Crystal record: Ta3Nb2Mo (Cmmm)

Ta3Nb2Mo was derived from Nb5Mo (Cmmm) by replacing 60% of the Nb by Ta in an ordered pattern.

Structure relaxed by r2SCAN in the program VASP. Relaxed separately: PBEsol (Quantum ESPRESSO) and the machine-learned potential PET-OMAD-S.

Computing times, on virtual CPUs of a shared Intel Xeon server
Method | k-points | One run
r2SCAN (VASP) | 11×8×11 | not given
r2SCAN (GPAW) | 11×8×11 | 6.9 min on 8 CPUs
PBEsol (Quantum ESPRESSO) | 11×8×11 | not given
v2-sregTM (VASP) | 11×8×11 | not given
PET-OMAD-S | n/a | under 1 s on 1 CPU
One run is the wall time to compute the 6-atom cell from scratch, at fixed geometry with those k-points, plus any analysis of its bands, orbitals and charges, which differs between methods.

The density of states is a broadened average over interpolated bands, and can be 20% or more from the value at the Fermi level itself. The k-mesh alone can make changes of about 3% in the density of states, so its trend here is hardly resolved.

{"space_group": "Cmmm (No. 65)", "abc_angstrom": [3.277, 13.73, 4.686], "angles": [90, 90, 90], "sites": [["Ta", "2a", 0, 0, 0], ["Nb", "4i", 0, 0.3307, 0], ["Ta", "4j", 0, 0.1608, 0.5], ["Mo", "2c", 0, 0.5, 0.5]]}

At 0 K, PET-OMAD-S finds no imaginary vibration in a supercell of 48 atoms. Its r2SCAN energy of mixing from Nb5Mo and Ta5Mo in the Cmmm structure is −17 meV/atom.

Property | Method and value
Formation energy (eV/atom) | r2SCAN gives −0.068, PBEsol gives −0.067, PET-OMAD-S gives −0.062
Volume per atom (Å³) | r2SCAN gives 17.57, PBEsol gives 17.10, PET-OMAD-S gives 17.17
Bulk modulus (GPa) | PET-OMAD-S gives 174
Density of states within 0.4 eV of E_F (states/eV per atom) | r2SCAN gives 1.12, PBEsol gives 1.15

It has no band gap in r2SCAN, and the states at the Fermi level are mainly Ta d and Nb d.